Relaxed structures: MoN

In MoN, one Mo atom in 16 (site 1 of 2) was replaced by Na, Cu or Zr. All runs used one cell of 32 atoms, in which the atoms and the lattice relaxed.

MoN (P31c), relaxed in PBEsol:
{"group": "P31c", "cell": {"a": 5.684, "c": 5.62}, "sites": [["Mo", "2a", 0, 0, 0.495], ["Mo", "6c", 0.0214, 0.5103, 0.502], ["N", "2b", "1/3", "2/3", 0.2315], ["N", "6c", 0.1662, 0.8331, 0.7567]]}

MoN (P31c), relaxed in HSE06:
{"group": "P31c", "cell": {"a": 5.693, "c": 5.601}, "sites": [["Mo", "2a", 0, 0, 0.4965], ["Mo", "6c", 0.0292, 0.5142, 0.502], ["N", "2b", "1/3", "2/3", 0.2279], ["N", "6c", 0.1661, 0.8332, 0.7574]]}

Na substituting for Mo (site 1 of 2) in MoN (P31c), 1 in 16, relaxed in PBEsol:
{"group": "P3m1", "cell": {"a": 5.701, "c": 11.194}, "sites": [["Mo", "1a", 0, 0, 0.248], ["Mo", "1a", 0, 0, 0.5018], ["Mo", "1a", 0, 0, 0.754], ["Mo", "3d", 0.0221, 0.511, 0.499], ["Mo", "3d", 0.0223, 0.5111, 0.9995], ["Mo", "3d", 0.5092, 0.0184, 0.7493], ["Mo", "3d", 0.5106, 0.0211, 0.249], ["N", "1b", "1/3", "2/3", 0.1338], ["N", "1b", "1/3", "2/3", 0.6334], ["N", "1c", "2/3", "1/3", 0.3848], ["N", "1c", "2/3", "1/3", 0.884], ["N", "3d", 0.1662, 0.3325, 0.3727], ["N", "3d", 0.1704, 0.3409, 0.8702], ["N", "3d", 0.3332, 0.1666, 0.6219], ["N", "3d", 0.3446, 0.1723, 0.1239], ["Na", "1a", 0, 0, 0.9991]]}

Na substituting for Mo (site 1 of 2) in MoN (P31c), 1 in 16, relaxed in r2SCAN:
{"group": "P3m1", "cell": {"a": 5.768, "c": 11.201}, "sites": [["Mo", "1a", 0, 0, 0.2474], ["Mo", "1a", 0, 0, 0.5015], ["Mo", "1a", 0, 0, 0.7529], ["Mo", "3d", 0.0306, 0.5153, 0.499], ["Mo", "3d", 0.0337, 0.5169, 0.9998], ["Mo", "3d", 0.5133, 0.0265, 0.7494], ["Mo", "3d", 0.5169, 0.0338, 0.2493], ["N", "1b", "1/3", "2/3", 0.1387], ["N", "1b", "1/3", "2/3", 0.6355], ["N", "1c", "2/3", "1/3", 0.3885], ["N", "1c", "2/3", "1/3", 0.8883], ["N", "3d", 0.1658, 0.3316, 0.3716], ["N", "3d", 0.1718, 0.3435, 0.8685], ["N", "3d", 0.3331, 0.1666, 0.6211], ["N", "3d", 0.3443, 0.1722, 0.1228], ["Na", "1a", 0, 0, 0.9977]]}

Na substituting for Mo (site 1 of 2) in MoN (P31c), 1 in 16, relaxed in HSE06:
{"group": "P3m1", "cell": {"a": 5.729, "c": 11.125}, "sites": [["Mo", "1a", 0, 0, 0.2479], ["Mo", "1a", 0, 0, 0.5013], ["Mo", "1a", 0, 0, 0.7515], ["Mo", "3d", 0.0316, 0.5158, 0.499], ["Mo", "3d", 0.0364, 0.5182, 0.9998], ["Mo", "3d", 0.5137, 0.0273, 0.7489], ["Mo", "3d", 0.518, 0.036, 0.2495], ["N", "1b", "1/3", "2/3", 0.1391], ["N", "1b", "1/3", "2/3", 0.6344], ["N", "1c", "2/3", "1/3", 0.3883], ["N", "1c", "2/3", "1/3", 0.8881], ["N", "3d", 0.1651, 0.3302, 0.3722], ["N", "3d", 0.1734, 0.3467, 0.8685], ["N", "3d", 0.3331, 0.1665, 0.6215], ["N", "3d", 0.3452, 0.1726, 0.123], ["Na", "1a", 0, 0, 0.9973]]}

Cu substituting for Mo (site 1 of 2) in MoN (P31c), 1 in 16, relaxed in PBEsol:
{"group": "P3m1", "cell": {"a": 5.686, "c": 11.203}, "sites": [["Cu", "1a", 0, 0, 0.011], ["Mo", "1a", 0, 0, 0.25], ["Mo", "1a", 0, 0, 0.5028], ["Mo", "1a", 0, 0, 0.7562], ["Mo", "3d", 0.022, 0.511, 0.4985], ["Mo", "3d", 0.0229, 0.5115, 0.9984], ["Mo", "3d", 0.5094, 0.0188, 0.7489], ["Mo", "3d", 0.5096, 0.0191, 0.2479], ["N", "1b", "1/3", "2/3", 0.1338], ["N", "1b", "1/3", "2/3", 0.6333], ["N", "1c", "2/3", "1/3", 0.3844], ["N", "1c", "2/3", "1/3", 0.8842], ["N", "3d", 0.1659, 0.3318, 0.3724], ["N", "3d", 0.1681, 0.3363, 0.8707], ["N", "3d", 0.3334, 0.1667, 0.6216], ["N", "3d", 0.3442, 0.1721, 0.1213]]}

Cu substituting for Mo (site 1 of 2) in MoN (P31c), 1 in 16, relaxed in r2SCAN:
{"group": "P3m1", "cell": {"a": 5.749, "c": 11.211}, "sites": [["Cu", "1a", 0, 0, 0.0084], ["Mo", "1a", 0, 0, 0.2491], ["Mo", "1a", 0, 0, 0.5028], ["Mo", "1a", 0, 0, 0.7562], ["Mo", "3d", 0.0302, 0.5151, 0.4987], ["Mo", "3d", 0.0324, 0.5162, 0.9988], ["Mo", "3d", 0.5132, 0.0264, 0.7491], ["Mo", "3d", 0.5155, 0.0311, 0.2482], ["N", "1b", "1/3", "2/3", 0.1381], ["N", "1b", "1/3", "2/3", 0.6358], ["N", "1c", "2/3", "1/3", 0.3874], ["N", "1c", "2/3", "1/3", 0.8879], ["N", "3d", 0.1656, 0.3313, 0.3716], ["N", "3d", 0.169, 0.3379, 0.8695], ["N", "3d", 0.3331, 0.1666, 0.6209], ["N", "3d", 0.3443, 0.1721, 0.1198]]}

Cu substituting for Mo (site 1 of 2) in MoN (P31c), 1 in 16, relaxed in HSE06:
{"group": "P3m1", "cell": {"a": 5.711, "c": 11.136}, "sites": [["Cu", "1a", 0, 0, 0.0028], ["Mo", "1a", 0, 0, 0.2483], ["Mo", "1a", 0, 0, 0.5022], ["Mo", "1a", 0, 0, 0.754], ["Mo", "3d", 0.031, 0.5155, 0.4988], ["Mo", "3d", 0.0349, 0.5174, 0.9993], ["Mo", "3d", 0.5132, 0.0265, 0.7487], ["Mo", "3d", 0.5169, 0.0337, 0.2488], ["N", "1b", "1/3", "2/3", 0.1387], ["N", "1b", "1/3", "2/3", 0.6345], ["N", "1c", "2/3", "1/3", 0.3875], ["N", "1c", "2/3", "1/3", 0.8879], ["N", "3d", 0.165, 0.3299, 0.3724], ["N", "3d", 0.1715, 0.3429, 0.869], ["N", "3d", 0.3327, 0.1663, 0.6214], ["N", "3d", 0.3458, 0.1729, 0.1213]]}

Zr substituting for Mo (site 1 of 2) in MoN (P31c), 1 in 16, relaxed in PBEsol:
{"group": "P3m1", "cell": {"a": 5.705, "c": 11.286}, "sites": [["Mo", "1a", 0, 0, 0.2526], ["Mo", "1a", 0, 0, 0.5013], ["Mo", "1a", 0, 0, 0.7493], ["Mo", "3d", 0.0131, 0.5065, 0.9992], ["Mo", "3d", 0.0216, 0.5108, 0.4993], ["Mo", "3d", 0.5093, 0.0187, 0.7482], ["Mo", "3d", 0.5098, 0.0197, 0.2506], ["N", "1b", "1/3", "2/3", 0.133], ["N", "1b", "1/3", "2/3", 0.6331], ["N", "1c", "2/3", "1/3", 0.3846], ["N", "1c", "2/3", "1/3", 0.8813], ["N", "3d", 0.1665, 0.333, 0.3738], ["N", "3d", 0.1696, 0.3392, 0.8682], ["N", "3d", 0.334, 0.167, 0.6211], ["N", "3d", 0.3403, 0.1702, 0.1262], ["Zr", "1a", 0, 0, 0]]}

Zr substituting for Mo (site 1 of 2) in MoN (P31c), 1 in 16, relaxed in r2SCAN:
{"group": "P3m1", "cell": {"a": 5.766, "c": 11.307}, "sites": [["Mo", "1a", 0, 0, 0.2525], ["Mo", "1a", 0, 0, 0.5011], ["Mo", "1a", 0, 0, 0.7483], ["Mo", "3d", 0.0239, 0.512, 0.9994], ["Mo", "3d", 0.0304, 0.5152, 0.4994], ["Mo", "3d", 0.514, 0.0279, 0.7483], ["Mo", "3d", 0.5152, 0.0304, 0.2507], ["N", "1b", "1/3", "2/3", 0.1372], ["N", "1b", "1/3", "2/3", 0.6362], ["N", "1c", "2/3", "1/3", 0.3884], ["N", "1c", "2/3", "1/3", 0.8851], ["N", "3d", 0.1665, 0.3329, 0.3729], ["N", "3d", 0.1692, 0.3384, 0.8666], ["N", "3d", 0.3342, 0.1671, 0.6202], ["N", "3d", 0.3407, 0.1704, 0.1247], ["Zr", "1a", 0, 0, 0.9993]]}

Zr substituting for Mo (site 1 of 2) in MoN (P31c), 1 in 16, relaxed in HSE06:
{"group": "P3m1", "cell": {"a": 5.723, "c": 11.234}, "sites": [["Mo", "1a", 0, 0, 0.2528], ["Mo", "1a", 0, 0, 0.5013], ["Mo", "1a", 0, 0, 0.7482], ["Mo", "3d", 0.0215, 0.5107, 0.9989], ["Mo", "3d", 0.0314, 0.5157, 0.4994], ["Mo", "3d", 0.5141, 0.0281, 0.7483], ["Mo", "3d", 0.5155, 0.0309, 0.2505], ["N", "1b", "1/3", "2/3", 0.1357], ["N", "1b", "1/3", "2/3", 0.6356], ["N", "1c", "2/3", "1/3", 0.3881], ["N", "1c", "2/3", "1/3", 0.8834], ["N", "3d", 0.1663, 0.3326, 0.3737], ["N", "3d", 0.1689, 0.3379, 0.8665], ["N", "3d", 0.3342, 0.1671, 0.6207], ["N", "3d", 0.3411, 0.1706, 0.1254], ["Zr", "1a", 0, 0, 0.9996]]}
